Relaxed structures: HfPt2Ge3

In HfPt2Ge3, every Hf atom was replaced by Ti, Zr or Nb. Each began in the structure of HfPt2Ge3, and the atoms and the lattice relaxed within its symmetry.

HfPt2Ge3 (Pm), relaxed in PBEsol (doubtful: two programs disagree under PBEsol):
{"group": "Pm", "cell": {"a": 4.651, "b": 4.093, "c": 5.942, "beta": 93.11}, "sites": [["Ge", "1a", 0.3377, 0, 0.3281], ["Ge", "1b", 0.202, 0.5, 0.8812], ["Ge", "1b", 0.6674, 0.5, 0.124], ["Hf", "1a", 0.8675, 0, 0.5893], ["Pt", "1a", 0.9503, 0, 0.0371], ["Pt", "1b", 0.4752, 0.5, 0.5404]]}

HfPt2Ge3 (Pm), relaxed in HSE06:
{"group": "Pm", "cell": {"a": 4.6, "b": 4.113, "c": 6.03, "beta": 92.29}, "sites": [["Ge", "1a", 0.343, 0, 0.3254], ["Ge", "1b", 0.208, 0.5, 0.883], ["Ge", "1b", 0.6673, 0.5, 0.1221], ["Hf", "1a", 0.8701, 0, 0.5981], ["Pt", "1a", 0.9522, 0, 0.038], ["Pt", "1b", 0.4594, 0.5, 0.5334]]}

HfPt2Ge3 (Pm), relaxed in HSE03:
{"group": "Pm", "cell": {"a": 4.618, "b": 4.104, "c": 6.048, "beta": 92.28}, "sites": [["Ge", "1a", 0.3392, 0, 0.326], ["Ge", "1b", 0.2103, 0.5, 0.8825], ["Ge", "1b", 0.6676, 0.5, 0.1234], ["Hf", "1a", 0.8684, 0, 0.5977], ["Pt", "1a", 0.9531, 0, 0.0364], ["Pt", "1b", 0.4614, 0.5, 0.5341]]}

TiPt2Ge3 (Pm), relaxed in PBEsol (doubtful: two programs disagree under PBEsol):
{"group": "Pm", "cell": {"a": 4.838, "b": 3.755, "c": 5.957, "beta": 113.71}, "sites": [["Ge", "1a", 0.3613, 0, 0.3481], ["Ge", "1b", 0.1323, 0.5, 0.8555], ["Ge", "1b", 0.6957, 0.5, 0.1644], ["Pt", "1a", 0.8901, 0, 0.9753], ["Pt", "1b", 0.487, 0.5, 0.6507], ["Ti", "1a", 0.9335, 0, 0.506]]}

TiPt2Ge3 (Pm), relaxed in HSE06:
{"group": "Pm", "cell": {"a": 4.924, "b": 3.784, "c": 5.928, "beta": 114.24}, "sites": [["Ge", "1a", 0.987, 0, 0.3553], ["Ge", "1b", 0.4608, 0.5, 0.1576], ["Ge", "1b", 0.7291, 0.5, 0.853], ["Pt", "1a", 0.0784, 0, 0.9768], ["Pt", "1b", 0.1786, 0.5, 0.6571], ["Ti", "1a", 0.5661, 0, 0.5002]]}

TiPt2Ge3 (Pm), relaxed in HSE03:
{"group": "Pm", "cell": {"a": 4.922, "b": 3.784, "c": 5.942, "beta": 114.22}, "sites": [["Ge", "1a", 0.9873, 0, 0.3548], ["Ge", "1b", 0.4618, 0.5, 0.158], ["Ge", "1b", 0.7283, 0.5, 0.8531], ["Pt", "1a", 0.0788, 0, 0.9769], ["Pt", "1b", 0.1771, 0.5, 0.6564], ["Ti", "1a", 0.5668, 0, 0.5008]]}

ZrPt2Ge3 (Pm), relaxed in PBEsol (doubtful: two programs disagree under PBEsol):
{"group": "Pm", "cell": {"a": 4.584, "b": 4.112, "c": 6.006, "beta": 92.78}, "sites": [["Ge", "1a", 0.3449, 0, 0.3239], ["Ge", "1b", 0.2044, 0.5, 0.8835], ["Ge", "1b", 0.6695, 0.5, 0.1255], ["Pt", "1a", 0.9508, 0, 0.0391], ["Pt", "1b", 0.4577, 0.5, 0.5362], ["Zr", "1a", 0.8727, 0, 0.5918]]}

ZrPt2Ge3 (Pm), relaxed in HSE06:
{"group": "Pm", "cell": {"a": 4.6, "b": 4.134, "c": 6.008, "beta": 92.26}, "sites": [["Ge", "1a", 0.3484, 0, 0.3243], ["Ge", "1b", 0.2055, 0.5, 0.8856], ["Ge", "1b", 0.6693, 0.5, 0.1202], ["Pt", "1a", 0.9531, 0, 0.0419], ["Pt", "1b", 0.4508, 0.5, 0.5326], ["Zr", "1a", 0.873, 0, 0.5954]]}

ZrPt2Ge3 (Pm), relaxed in HSE03:
{"group": "Pm", "cell": {"a": 4.617, "b": 4.125, "c": 6.026, "beta": 92.29}, "sites": [["Ge", "1a", 0.3454, 0, 0.325], ["Ge", "1b", 0.2071, 0.5, 0.885], ["Ge", "1b", 0.6693, 0.5, 0.1211], ["Pt", "1a", 0.9541, 0, 0.0408], ["Pt", "1b", 0.4525, 0.5, 0.5336], ["Zr", "1a", 0.8715, 0, 0.5946]]}

NbPt2Ge3 (Pm), relaxed in PBEsol (doubtful: two programs disagree under PBEsol):
{"group": "Pm", "cell": {"a": 4.853, "b": 3.627, "c": 6.154, "beta": 113.08}, "sites": [["Ge", "1a", 0.3467, 0, 0.3425], ["Ge", "1b", 0.1561, 0.5, 0.8624], ["Ge", "1b", 0.6914, 0.5, 0.1645], ["Nb", "1a", 0.9227, 0, 0.5094], ["Pt", "1a", 0.8907, 0, 0.9773], ["Pt", "1b", 0.4924, 0.5, 0.644]]}

NbPt2Ge3 (Pm), relaxed in HSE06:
{"group": "Pm", "cell": {"a": 4.896, "b": 3.629, "c": 6.171, "beta": 113.28}, "sites": [["Ge", "1a", 0.3482, 0, 0.3458], ["Ge", "1b", 0.1504, 0.5, 0.8579], ["Ge", "1b", 0.6909, 0.5, 0.1615], ["Nb", "1a", 0.9205, 0, 0.5064], ["Pt", "1a", 0.8984, 0, 0.9817], ["Pt", "1b", 0.4915, 0.5, 0.6467]]}

NbPt2Ge3 (Pm), relaxed in HSE03:
{"group": "Pm", "cell": {"a": 4.899, "b": 3.636, "c": 6.176, "beta": 113.29}, "sites": [["Ge", "1a", 0.3483, 0, 0.3461], ["Ge", "1b", 0.1504, 0.5, 0.8581], ["Ge", "1b", 0.6909, 0.5, 0.1612], ["Nb", "1a", 0.9207, 0, 0.5065], ["Pt", "1a", 0.8983, 0, 0.9815], ["Pt", "1b", 0.4914, 0.5, 0.6466]]}

TiPt2Ge3 (Pm), held on the lattice of HfPt2Ge3, relaxed in r2SCAN (doubtful: two programs disagree under PBEsol):
{"group": "Pm", "cell": {"a": 4.574, "b": 4.03, "c": 6.24, "beta": 91.16}, "sites": [["Ge", "1a", 0.2926, 0, 0.3431], ["Ge", "1b", 0.2345, 0.5, 0.8689], ["Ge", "1b", 0.67, 0.5, 0.131], ["Pt", "1a", 0.9624, 0, 0.0157], ["Pt", "1b", 0.4899, 0.5, 0.5276], ["Ti", "1a", 0.8507, 0, 0.6136]]}

TiPt2Ge3 (Pm), held on the lattice of HfPt2Ge3, relaxed in PBEsol (doubtful: two programs disagree under PBEsol):
{"group": "Pm", "cell": {"a": 4.699, "b": 4.095, "c": 5.882, "beta": 93.44}, "sites": [["Ge", "1a", 0.3191, 0, 0.3504], ["Ge", "1b", 0.1953, 0.5, 0.8675], ["Ge", "1b", 0.6676, 0.5, 0.117], ["Pt", "1a", 0.9559, 0, 0.0314], ["Pt", "1b", 0.5089, 0.5, 0.5421], ["Ti", "1a", 0.8533, 0, 0.5917]]}

TiPt2Ge3 (Pm), held on the lattice of HfPt2Ge3, relaxed in HSE06:
{"group": "Pm", "cell": {"a": 4.585, "b": 4.125, "c": 6.027, "beta": 92.31}, "sites": [["Ge", "1a", 0.3297, 0, 0.3407], ["Ge", "1b", 0.2012, 0.5, 0.8714], ["Ge", "1b", 0.6634, 0.5, 0.1179], ["Pt", "1a", 0.9521, 0, 0.0291], ["Pt", "1b", 0.4878, 0.5, 0.5346], ["Ti", "1a", 0.8658, 0, 0.6064]]}

TiPt2Ge3 (Pm), held on the lattice of HfPt2Ge3, relaxed in HSE03:
{"group": "Pm", "cell": {"a": 4.619, "b": 4.104, "c": 6.046, "beta": 92.29}, "sites": [["Ge", "1a", 0.3233, 0, 0.3418], ["Ge", "1b", 0.2054, 0.5, 0.8706], ["Ge", "1b", 0.6643, 0.5, 0.1197], ["Pt", "1a", 0.9542, 0, 0.0272], ["Pt", "1b", 0.491, 0.5, 0.535], ["Ti", "1a", 0.8619, 0, 0.6057]]}
